Tetragonal WRu3Si2 from first principles

WRu3Si2 was built from TaRu3Si2 (P4/mmm) by replacing Ta by W.

The geometry is from r2SCAN (our DFT code, 500 eV cutoff) under symmetry constraints. Values from PBEsol (our DFT code) follow a separate relaxation.

Computing times, on virtual CPUs of a shared AMD EPYC server
Method | k-points | One run
r2SCAN (our DFT code) | 12×12×4 | 38 s on 1 CPU
r2SCAN (VASP) | 12×12×4 | not given
PBEsol (our DFT code) | 12×12×4 | 27 s on 1 CPU
TPSS (VASP) | 12×12×4 | not given
v2-sregTM (VASP) | 12×12×4 | not given
HSE06 (our DFT code) | 10×10×3 | 60 s on 2 CPUs
HSEsol (our DFT code) | 10×10×3 | 41 s on 2 CPUs
One run is the wall time to compute the 6-atom cell from scratch, at fixed geometry with those k-points, plus any analysis of its bands, orbitals and charges, which differs between methods.

The plasma energy is the unscreened one, from the bands' slopes on the Fermi surface, which was sampled on a fine grid of its own, and not on the k-mesh. It is not the plasmon's energy, which is shifted by transitions between bands. Among metals that have been measured, Drude fits to optical data mostly come within 10% of such values for simple and noble metals. They are up to about 40% lower for transition metals and their compounds, and lower still for strongly correlated ones. The mean over directions is a root mean square, and can be far from the value in any one direction: here the values in the basal plane and along c differ by a factor of up to 1.8. Spin-orbit coupling can matter with W: in tests on metals with 5d elements, it lowered the plasma energy by 5% typically and 17% at most. The product ρλ of resistivity and mean free path follows from the Fermi surface alone, which was sampled on a fine grid of its own, and not on the k-mesh. It assumes one mean free path λ for all electrons, and gives neither ρ nor λ by itself. The smaller it is, the less resistivity a thin film's or wire's surfaces add. As a guide to real films it is rough: among metals that have been measured, fits to resistivity against thickness match it for some, and are larger for most, at times tenfold. The mean over directions is a harmonic one, and can be far from the value in any one direction: here the values in the basal plane and along c differ by a factor of up to 3.2. Spin-orbit coupling can matter with W: in tests on W and Pt, it raised ρλ by 10 to 25%.

The crystal is tetragonal (P4/mmm). Its primitive cell in POSCAR format:
WRu3Si2
1.0
2.864 0 0
0 2.864 0
0 0 9.5702
Si Ru W
2 3 1
Direct
0 0 0.342
0 0 0.658
0.5 0.5 0.5
0.5 0.5 0.1971
0.5 0.5 0.8029
0 0 0

At 0 K, PBEsol finds no imaginary vibration in a supercell of 300 atoms.

Method | Formation energy (eV/atom) | Volume per atom (Å³) | Drude plasma energy (mean over directions), in eV | Resistivity times mean free path, ρλ (mean over directions), in 10⁻¹⁶ Ω m²
r2SCAN | −0.468 | 13.08 | 5.77 | 11.0
PBEsol | −0.508 | 12.99 | 5.57 | 11.0

It has no band gap in r2SCAN, and the states at the Fermi level are mainly Ru d and W d. It has none in HSE06 or HSEsol either.